Relaxed structures: CoNiAl2

In CoNiAl2, every Ni atom was replaced by Cu, Ag or Pt. Each began in the structure of CoNiAl2, and the atoms and the lattice relaxed within its symmetry.

CoCuAl2 (P4/mmm), spin-polarized, relaxed in PBE (VASP):
{"group": "P4/mmm", "cell": {"a": 4.137, "c": 2.902}, "sites": [["Al", "2e", 0, 0.5, 0.5], ["Co", "1c", 0.5, 0.5, 0], ["Cu", "1a", 0, 0, 0]]}

CoAgAl2 (P4/mmm), spin-polarized, not the ground state, relaxed in PBE (VASP):
{"group": "P4/mmm", "cell": {"a": 4.272, "c": 3.078}, "sites": [["Ag", "1a", 0, 0, 0], ["Al", "2e", 0, 0.5, 0.5], ["Co", "1c", 0.5, 0.5, 0]]}

CoPtAl2 (P4/mmm), relaxed in PBE (VASP):
{"group": "P4/mmm", "cell": {"a": 3.974, "c": 3.356}, "sites": [["Al", "2e", 0, 0.5, 0.5], ["Co", "1c", 0.5, 0.5, 0], ["Pt", "1a", 0, 0, 0]]}

CoPtAl2 (P4/mmm), held on the lattice of CoNiAl2, spin-polarized, relaxed in PBE (VASP):
{"group": "P4/mmm", "cell": {"a": 4.053, "c": 2.902}, "sites": [["Al", "2e", 0, 0.5, 0.5], ["Co", "1c", 0.5, 0.5, 0], ["Pt", "1a", 0, 0, 0]]}
